Cubic Ba2NbIrO6 from first principles

The starting structure is a calculated one from the Alexandria database (agm002299340).

Quantum ESPRESSO relaxed the cell in PBEsol, with GBRV 1.5 ultrasoft PBEsol pseudopotentials, cutoffs of 45 Ry for the orbitals and 360 Ry for the density, and Gaussian smearing of 0.02 eV. A copy was also relaxed with the hybrid HSE06 (VASP) and the machine-learned potential SevenNet-l3i5.

Computing times, on virtual CPUs of a shared Intel Xeon server
Method | k-points | One run
PBEsol (Quantum ESPRESSO) | 6×6×6 | 3.8 min on 1 CPU
r2SCAN (VASP) | 6×6×6 | not given
HLE17 (VASP) | 6×6×6 | not given
DD-r2SCANH (VASP) | 3×3×3 | not given
HSE06 (VASP) | 3×3×3 | not given
SevenNet-l3i5 | n/a | 1 s on 1 CPU
PBEsol+DMFT (w2dynamics) | 12×12×12 | not given
One run is the wall time to compute the 10-atom cell from scratch, at fixed geometry with those k-points, plus any analysis of its bands, orbitals and charges, which differs between methods. One run of DD-r2SCANH (VASP) leaves out the run for its permittivity. Semilocal runs correct the energies, forces and stresses of HSE06 (VASP) for a coarse k-mesh, and a single run's time leaves them out. DMFT's k-points and times are for primitive cells, which can have fewer atoms, and one run covers its bands and all the iterations of its loop.

Spin-orbit coupling is left out of the properties listed below, though the crystal holds Ir. The HSE06 k-mesh is coarse, which can put its gap about 0.05 eV off.

The crystal is cubic (Fm-3m). Its primitive cell in extended XYZ format, in Å:
10
Lattice="0 4.034 4.034 4.034 0 4.034 4.034 4.034 0" pbc="T T T"
O 2.043 4.034 4.034
O 6.025 4.034 4.034
O 4.034 2.043 4.034
O 4.034 6.025 4.034
O 4.034 4.034 2.043
O 4.034 4.034 6.025
Nb 4.034 4.034 4.034
Ba 2.017 2.017 2.017
Ba 6.051 6.051 6.051
Ir 0 0 0

Nb has 6 O at 1.99 Å; Ir has 6 O at 2.04 Å.

At 0 K, PBEsol in the program VASP finds no imaginary vibration at the zone centre.

Property | PBEsol | HSE06 | SevenNet-l3i5
Band gap (eV) | 1.29 | 2.99 | n/a
Formation energy (eV/atom) | −2.457 | −2.519 | −2.256
Volume per atom (Å³) | 13.13 | 13.23 | 13.88
Bulk modulus (GPa) | 192 | n/a | 159
Shear modulus (GPa) | 91 | n/a | 68
Debye temperature from elasticity (K) | 467 | n/a | 409

In PBEsol the gap is nearly direct; the valence edge is mainly Ir d and O p; the conduction edge is mainly Ir d and Nb d. Dynamical mean-field theory (PBEsol+DMFT in w2dynamics; U = 3.1 eV and J = 0.48 eV on Nb d; a static U of 8 eV on O p) describes the paramagnet at 600 K. Such results depend on U and J, and a gap is typically 0.6 eV off. The paramagnet is an insulator, whose states are 2% Nb d just below the gap and 68% just above. It has a gap of about 1.8 eV and no large unscreened d moment.